Relaxed structures: RuCo2NiSi8

Hydrostatic pressure was applied to RuCo2NiSi8. The atoms and the lattice relaxed at each pressure.

RuCo2NiSi8 (C2/m), unstable to distortion according to a learned potential, relaxed in MS2 (VASP):
{"group": "C2/m", "cell": {"a": 12.793, "b": 3.783, "c": 6.627, "beta": 99.74}, "sites": [["Co", "4i", 0.2465, 0, 0.743], ["Ni", "2d", 0, 0.5, 0.5], ["Ru", "2a", 0, 0, 0], ["Si", "4i", 0.0655, 0, 0.6795], ["Si", "4i", 0.073, 0.5, 0.2021], ["Si", "4i", 0.1872, 0.5, 0.5614], ["Si", "4i", 0.1945, 0, 0.0638]]}

RuCo2NiSi8 (C2/m), unstable to distortion according to a learned potential, relaxed in PBEsol (CP2K):
{"group": "C2/m", "cell": {"a": 12.76, "b": 3.797, "c": 6.652, "beta": 99.7}, "sites": [["Co", "4i", 0.247, 0, 0.7438], ["Ni", "2d", 0, 0.5, 0.5], ["Ru", "2a", 0, 0, 0], ["Si", "4i", 0.0651, 0, 0.6799], ["Si", "4i", 0.0715, 0.5, 0.2015], ["Si", "4i", 0.1882, 0.5, 0.5623], ["Si", "4i", 0.1947, 0, 0.0643]]}

RuCo2NiSi8 (C2/m), at 3 GPa, relaxed in PBE (VASP):
{"group": "C2/m", "cell": {"a": 12.782, "b": 3.799, "c": 6.65, "beta": 99.65}, "sites": [["Co", "4i", 0.247, 0, 0.7439], ["Ni", "2d", 0, 0.5, 0.5], ["Ru", "2a", 0, 0, 0], ["Si", "4i", 0.0652, 0, 0.6802], ["Si", "4i", 0.0718, 0.5, 0.2007], ["Si", "4i", 0.188, 0.5, 0.5622], ["Si", "4i", 0.1944, 0, 0.0644]]}

RuCo2NiSi8 (C2/m), at 3 GPa, relaxed in PBEsol (CP2K):
{"group": "C2/m", "cell": {"a": 12.694, "b": 3.775, "c": 6.622, "beta": 99.66}, "sites": [["Co", "4i", 0.247, 0, 0.7439], ["Ni", "2d", 0, 0.5, 0.5], ["Ru", "2a", 0, 0, 0], ["Si", "4i", 0.0651, 0, 0.6797], ["Si", "4i", 0.0716, 0.5, 0.2018], ["Si", "4i", 0.1882, 0.5, 0.5623], ["Si", "4i", 0.1947, 0, 0.0643]]}

RuCo2NiSi8 (C2/m), at 6 GPa, relaxed in PBE (VASP):
{"group": "C2/m", "cell": {"a": 12.713, "b": 3.777, "c": 6.62, "beta": 99.59}, "sites": [["Co", "4i", 0.2469, 0, 0.744], ["Ni", "2d", 0, 0.5, 0.5], ["Ru", "2a", 0, 0, 0], ["Si", "4i", 0.0652, 0, 0.6801], ["Si", "4i", 0.0718, 0.5, 0.2011], ["Si", "4i", 0.188, 0.5, 0.5622], ["Si", "4i", 0.1945, 0, 0.0645]]}

RuCo2NiSi8 (C2/m), at 6 GPa, relaxed in PBEsol (CP2K):
{"group": "C2/m", "cell": {"a": 12.633, "b": 3.755, "c": 6.592, "beta": 99.64}, "sites": [["Co", "4i", 0.247, 0, 0.744], ["Ni", "2d", 0, 0.5, 0.5], ["Ru", "2a", 0, 0, 0], ["Si", "4i", 0.0651, 0, 0.6797], ["Si", "4i", 0.0716, 0.5, 0.2022], ["Si", "4i", 0.1882, 0.5, 0.5623], ["Si", "4i", 0.1948, 0, 0.0643]]}

RuCo2NiSi8 (C2/m), at 9 GPa, relaxed in PBE (VASP):
{"group": "C2/m", "cell": {"a": 12.649, "b": 3.756, "c": 6.592, "beta": 99.54}, "sites": [["Co", "4i", 0.2469, 0, 0.744], ["Ni", "2d", 0, 0.5, 0.5], ["Ru", "2a", 0, 0, 0], ["Si", "4i", 0.0652, 0, 0.68], ["Si", "4i", 0.0719, 0.5, 0.2014], ["Si", "4i", 0.188, 0.5, 0.5621], ["Si", "4i", 0.1945, 0, 0.0645]]}

RuCo2NiSi8 (C2/m), at 9 GPa, relaxed in PBEsol (CP2K):
{"group": "C2/m", "cell": {"a": 12.575, "b": 3.736, "c": 6.566, "beta": 99.59}, "sites": [["Co", "4i", 0.247, 0, 0.744], ["Ni", "2d", 0, 0.5, 0.5], ["Ru", "2a", 0, 0, 0], ["Si", "4i", 0.0651, 0, 0.6796], ["Si", "4i", 0.0716, 0.5, 0.2025], ["Si", "4i", 0.1882, 0.5, 0.5622], ["Si", "4i", 0.1948, 0, 0.0644]]}

RuCo2NiSi8 (C2/m), at 12 GPa, relaxed in PBE (VASP):
{"group": "C2/m", "cell": {"a": 12.59, "b": 3.737, "c": 6.566, "beta": 99.5}, "sites": [["Co", "4i", 0.2469, 0, 0.7441], ["Ni", "2d", 0, 0.5, 0.5], ["Ru", "2a", 0, 0, 0], ["Si", "4i", 0.0652, 0, 0.6799], ["Si", "4i", 0.0719, 0.5, 0.2018], ["Si", "4i", 0.188, 0.5, 0.5621], ["Si", "4i", 0.1946, 0, 0.0646]]}

RuCo2NiSi8 (C2/m), at 12 GPa, relaxed in MS2 (VASP):
{"group": "C2/m", "cell": {"a": 12.536, "b": 3.702, "c": 6.525, "beta": 99.48}, "sites": [["Co", "4i", 0.2464, 0, 0.7434], ["Ni", "2d", 0, 0.5, 0.5], ["Ru", "2a", 0, 0, 0], ["Si", "4i", 0.0654, 0, 0.6794], ["Si", "4i", 0.0728, 0.5, 0.2035], ["Si", "4i", 0.1874, 0.5, 0.5613], ["Si", "4i", 0.1948, 0, 0.064]]}

RuCo2NiSi8 (C2/m), at 12 GPa, relaxed in PBEsol (CP2K):
{"group": "C2/m", "cell": {"a": 12.52, "b": 3.718, "c": 6.54, "beta": 99.55}, "sites": [["Co", "4i", 0.247, 0, 0.7441], ["Ni", "2d", 0, 0.5, 0.5], ["Ru", "2a", 0, 0, 0], ["Si", "4i", 0.0651, 0, 0.6795], ["Si", "4i", 0.0717, 0.5, 0.2027], ["Si", "4i", 0.1882, 0.5, 0.5622], ["Si", "4i", 0.1949, 0, 0.0644]]}
